Zn6TeSO4 (Cm)

This crystal was derived from ZnO (P63mc) by replacing 33.3% of the O by S in an ordered pattern, then replacing 50% of the S by Te in an ordered pattern.

Method
VASP relaxed the cell in PBE, with PBE PAW potentials (O, S, Zn, Te), a 520 eV cutoff, Gaussian smearing of 0.02 eV. That geometry also served for the hybrid HSE06@PBE (GPAW). A copy was also relaxed with the machine-learned potential MACE-MPA-0.

Computing times, on virtual CPUs of a shared server
Method | k-points | One run
PBE (VASP) | 5×5×5 | not given
HSE06@PBE (GPAW) | 3×3×3 | 8.4 min on 4 CPUs
MACE-MPA-0 | n/a | under 1 s on 1 CPU
One run is the wall time to compute the 12-atom cell from scratch, at fixed geometry with those k-points, plus any analysis of its bands, orbitals and charges, which differs between methods.

The HSE06@PBE k-mesh misses a band edge, which was reached by a step of 0.10 eV along the PBE bands. Spin-orbit coupling is left out of the properties listed below, though the crystal holds Te. The formation energy's elemental references include the S8 molecule.

Properties
Band gap (eV): PBE gives 0.91, HSE06@PBE gives 1.89
Formation energy (eV/atom): PBE gives −1.070, MACE-MPA-0 gives −1.149
Volume per atom (Å³): PBE gives 15.56, MACE-MPA-0 gives 15.47
Bulk modulus (GPa): MACE-MPA-0 gives 88
Harmonic-mean electron mass (m_e): PBE gives 0.124

In PBE the gap is indirect. TASK in the program GPAW has no result, as it didn't converge within the allowed steps.

Stability
At 0 K, MACE-MPA-0 finds no imaginary vibration at the zone centre. Its PBE energy of mixing from Zn3SO2 and Zn3TeO2 in the Cmc21 structure is +11 meV/atom.

Structure
Monoclinic, Cm (No. 8), with a = 6.098 Å, b = 10.709 Å, c = 5.717 Å, β = 90.0°
Te 2a (0.655, 0, 0.125)
O 4b (0.172, 0.1734, 0.118), 4b (0.490, 0.1795, 0.618)
S 2a (0.022, 0, 0.620)
Zn 2a (0.621, 0, 0.589), 4b (0.184, 0.1855, 0.474), 4b (0.466, 0.2041, 0.968), 2a (0.080, 0, 0.027)